Tetragonal TaNbCrFe from first principles

The starting structure is a calculated one from the Alexandria database (agm005211249).

The geometry is from r2SCAN (our DFT code, 500 eV cutoff) under symmetry constraints. Single-point runs followed with the hybrid HSE06 (our DFT code). Values from PBEsol (our DFT code) and the machine-learned potential PET-OMat-S follow a separate relaxation.

Computing times, on virtual CPUs of a shared Intel Xeon server
Method | k-points | One run
r2SCAN (our DFT code) | 13×13×7 | 94 s on 2 CPUs
r2SCAN (GPAW) | 13×13×7 | not given
PBEsol (our DFT code) | 13×13×7 | 2.1 min on 1 CPU
r2SCAN (our DFT code, second run) | 13×13×7 | 96 s on 1 CPU
HSE06 (our DFT code) | 12×12×7 | 1.7 min on 12 CPUs
HISS (our DFT code) | 12×12×7 | 2.1 min on 12 CPUs
PET-OMat-S | n/a | under 1 s on 1 CPU
PBEsol+DMFT (w2dynamics) | 12×12×6 | not given
One run is the wall time to compute the 4-atom cell from scratch, at fixed geometry with those k-points, plus any analysis of its bands, orbitals and charges, which differs between methods. DMFT's k-points and times are for primitive cells, which can have fewer atoms, and one run covers its bands and all the iterations of its loop.

r2SCAN tends to overstate a metal's moments. The Fermi velocity is from interpolated bands, which at times puts it 10 to 20% too low. HSE06 tends to make a metal's bands too wide and its moments too large, so a GGA is often nearer to measurement. The density of states is a broadened average over interpolated bands, and can be 20% or more from the value at the Fermi level itself. Bulk TaNbCrFe was computed with parallel spins. At its relaxed geometry under PBEsol, one antiparallel start ends within 15 meV per magnetic atom, so the true order is left open. That test may not hold for r2SCAN, which finds much larger moments.

The crystal is tetragonal (P4mm). Its primitive cell in fractional coordinates:
a, b, c = 3.088, 3.088, 6.106 Å; α, β, γ = 90°, 90°, 90°
Cr 0.5 0.5 0.2496
Fe 0.5 0.5 0.7509
Nb 0 0 0.4988
Ta 0 0 0.0002

At 0 K, PBEsol finds no imaginary vibration at the zone centre. In r2SCAN it is unstable against its elements.

Property | r2SCAN | HSE06 | PBEsol | PET-OMat-S
Formation energy (eV/atom) | 0.049 | n/a | −0.090 | −0.071
Spin moment per atom (μB) | 0.26 | 0.35 | 0.06 | n/a
Volume per atom (Å³) | 14.55 | n/a | 14.03 | 14.58
Bulk modulus (GPa) | n/a | n/a | 234 | 199
Density of states at E_F (states/eV per atom) | 0.68 | 0.53 | 0.69 | n/a
Shear modulus (GPa) | n/a | n/a | 78 | 73
Debye temperature from elasticity (K) | n/a | n/a | 364 | 353
Highest phonon at Γ (cm⁻¹) | n/a | n/a | 295 | 280
Mean Fermi velocity (10⁵ m/s) | 3.9 | n/a | 2.7 | n/a

It has no band gap in r2SCAN. It has none in HSE06 or HISS either. Dynamical mean-field theory (PBEsol+DMFT in w2dynamics; U = 4.5 eV and J = 0.7 eV on Cr d; U = 6.6 eV and J = 0.82 eV on Fe d; U = 3 eV and J = 0.48 eV on Nb d) describes the paramagnet at 600 K. Such results depend on U and J. The paramagnet is a Fermi liquid. It has a mass enhancement of 1.5 and no large unscreened d moment.